NaAg2Tl3S6 (C2/m)

This crystal was derived from AgInS2 (R-3m) by replacing In by Tl, then replacing 33.3% of the Ag by Na in an ordered pattern.

How was it computed?
Structure relaxed by PBEsol in our DFT code. Relaxed separately: the machine-learned potential PET-MAD-S 1.6 and r2SCAN (our DFT code).

Computing times, on virtual CPUs of a shared AMD EPYC server
Method | k-points | One run
PBEsol (our DFT code) | 5×5×5 | 48 s on 1 CPU
r2SCAN (our DFT code) | 5×5×5 | 57 s on 1 CPU
r2SCAN-L (VASP) | 5×5×5 | not given
HSE06 (our DFT code) | 5×5×5 | 64 s on 6 CPUs
PET-MAD-S 1.6 | n/a | under 1 s on 1 CPU
One run is the wall time to compute the 12-atom cell from scratch, at fixed geometry with those k-points, plus any analysis of its bands, orbitals and charges, which differs between methods.

Spin-orbit coupling is left out of the properties listed below, though the crystal holds Tl. The formation energy's elemental references include the S8 molecule.

What does the calculation predict?
Method | Band gap (eV) | Formation energy (eV/atom) | Volume per atom (Å³) | Bulk modulus (GPa)
PBEsol | 0.00 | −0.265 | 20.49 | 58
PET-MAD-S 1.6 | n/a | −0.377 | 21.27 | 55
r2SCAN | 0.13 | −0.359 | 21.32 | 52

It has no band gap in PBEsol.

What is known of its stability?
At 0 K, PBEsol finds no imaginary vibration at the zone centre, though the hybrid HSE06 in our DFT code finds it unstable, with imaginary vibration at the zone centre (down to 33i cm⁻¹). Its PBEsol energy of mixing from AgTlS2 and NaTlS2 in the R-3m structure is +12 meV/atom.

Where are the atoms?
The crystal is monoclinic (C2/m). Its primitive cell in POSCAR format:
NaAg2Tl3S6
1.0
-1.9173 1.1069 6.3106
5.84 -3.3717 0.0358
-0.0364 6.6803 -0.0179
S Na Ag Tl
6 1 2 3
Direct
0.7567 0.8978 0.343
0.7494 0.251 0
0.7567 0.5547 0.657
0.2433 0.4453 0.343
0.2506 0.749 0
0.2433 0.1022 0.657
0 0 0
0 0.3341 0.6682
0 0.6659 0.3318
0.5 0.5 0
0.5 0.8366 0.6732
0.5 0.1634 0.3268